Computed properties of HgPt3Al8 (Pm-3m)

HgPt3Al8 was built from AuAl2 (Fm-3m) by replacing 75% of the Au by Pt in an ordered pattern, then replacing Au by Hg.

How was it computed?
Structure relaxed by r2SCAN in our DFT code. Relaxed separately: the hybrid HSE06 (our DFT code) and PBEsol (our DFT code).

Computing times, on virtual CPUs of a shared AMD EPYC server
Method | k-points | One run
r2SCAN (our DFT code) | 5×5×5 | 18 s on 1 CPU
r2SCAN (VASP) | 5×5×5 | not given
PBEsol (our DFT code) | 5×5×5 | 12 s on 1 CPU
r2SCAN+rVV10 (our DFT code) | 5×5×5 | 14 s on 1 CPU
OFR2 (VASP) | 5×5×5 | not given
HSE06 (our DFT code) | 5×5×5 | 46 s on 4 CPUs
One run is the wall time to compute the 12-atom cell from scratch, at fixed geometry with those k-points, plus any analysis of its bands, orbitals and charges, which differs between methods.

HSE06 tends to make a metal's bands too wide and its moments too large, so a GGA is often nearer to measurement. The density of states is a broadened average over interpolated bands, and can be 20% or more from the value at the Fermi level itself.

Where are the atoms?
The crystal is cubic (Pm-3m). Its primitive cell in extended XYZ format, in Å:
12
Lattice="0 -5.9841 0 0 0 5.9841 -5.9841 0 0" pbc="T T T"
Al -4.419 -4.557 1.427
Al -1.565 -4.557 4.557
Al -1.565 -1.427 1.427
Al -4.419 -1.427 4.557
Al -1.565 -1.427 4.557
Al -4.419 -1.427 1.427
Al -4.419 -4.557 4.557
Al -1.565 -4.557 1.427
Pt 0 0 0
Pt -2.992 0 2.992
Pt -2.992 -2.992 0
Hg 0 -2.992 2.992

What is known of its stability?
At 0 K, r2SCAN finds no imaginary vibration at the zone centre.

What does the calculation predict?
Formation energy (eV/atom): r2SCAN gives −0.726, HSE06 gives −0.760, PBEsol gives −0.661
Volume per atom (Å³): r2SCAN gives 17.86, HSE06 gives 17.97, PBEsol gives 17.75
Bulk modulus (GPa): HSE06 gives 100, PBEsol gives 120
Density of states within 0.4 eV of E_F (states/eV per atom): r2SCAN gives 0.39, HSE06 gives 0.34, PBEsol gives 0.40
Highest phonon at Γ (cm⁻¹): r2SCAN gives 333, HSE06 gives 330, PBEsol gives 332

It has no band gap in r2SCAN. It has none in HSE06 either. With 7×7×7 k-points in place of 5×5×5, r2SCAN gives a density of states within 0.4 eV of E_F of 0.34 states/eV per atom.